Relaxed structures: Zr2GeSiO8

Biaxial strain was applied to Zr2GeSiO8 in the (100) plane. Positive strain is tensile. Indices refer to the conventional cell of the ordered crystal (P-4m2). On the cubic axes of the simpler crystal in which Si and Ge aren't told apart, (100) is of the type {110}. The atoms and the rest of the lattice relaxed, so that the only stress is the imposed one.

Zr2GeSiO8 (P-4m2), -1.5% biaxial strain in the (100) plane, relaxed in PBEsol (VASP):
{"group": "Pmm2", "cell": {"a": 5.828, "b": 6.037, "c": 8.265}, "sites": [["Ge", "1a", 0, 0, 0.5025], ["O", "2e", 0.2385, 0, 0.3774], ["O", "2f", 0.2717, 0.5, 0.8895], ["O", "2g", 0, 0.2353, 0.6226], ["O", "2h", 0.5, 0.2756, 0.1122], ["Si", "1d", 0.5, 0.5, 0.0028], ["Zr", "1b", 0, 0.5, 0.7549], ["Zr", "1c", 0.5, 0, 0.2361]]}

Zr2GeSiO8 (P-4m2), +1.5% biaxial strain in the (100) plane, relaxed in PBEsol (VASP):
{"group": "Pmm2", "cell": {"a": 5.8, "b": 6.006, "c": 8.516}, "sites": [["Ge", "1a", 0, 0, 0.5023], ["O", "2e", 0.2389, 0, 0.3781], ["O", "2f", 0.2708, 0.5, 0.8904], ["O", "2g", 0, 0.2361, 0.6219], ["O", "2h", 0.5, 0.2745, 0.111], ["Si", "1d", 0.5, 0.5, 0.0026], ["Zr", "1b", 0, 0.5, 0.7551], ["Zr", "1c", 0.5, 0, 0.237]]}

Zr2GeSiO8 (P-4m2), +3% biaxial strain in the (100) plane, relaxed in PBEsol (VASP):
{"group": "Pmm2", "cell": {"a": 5.686, "b": 6.095, "c": 8.642}, "sites": [["Ge", "1a", 0, 0, 0.5046], ["O", "2e", 0.2403, 0, 0.3781], ["O", "2f", 0.2687, 0.5, 0.8913], ["O", "2g", 0, 0.2351, 0.6218], ["O", "2h", 0.5, 0.2757, 0.1112], ["Si", "1d", 0.5, 0.5, 0.0051], ["Zr", "1b", 0, 0.5, 0.7517], ["Zr", "1c", 0.5, 0, 0.2339]]}

Zr2GeSiO8 (P-4m2), +3% biaxial strain in the (100) plane, other dimensions held, relaxed in PBEsol (VASP):
{"group": "Pmm2", "cell": {"a": 5.917, "b": 6.095, "c": 8.642}, "sites": [["Ge", "1a", 0, 0, 0.502], ["O", "2e", 0.2385, 0, 0.3779], ["O", "2f", 0.2715, 0.5, 0.8903], ["O", "2g", 0, 0.2364, 0.622], ["O", "2h", 0.5, 0.2743, 0.1106], ["Si", "1d", 0.5, 0.5, 0.0022], ["Zr", "1b", 0, 0.5, 0.7561], ["Zr", "1c", 0.5, 0, 0.2381]]}
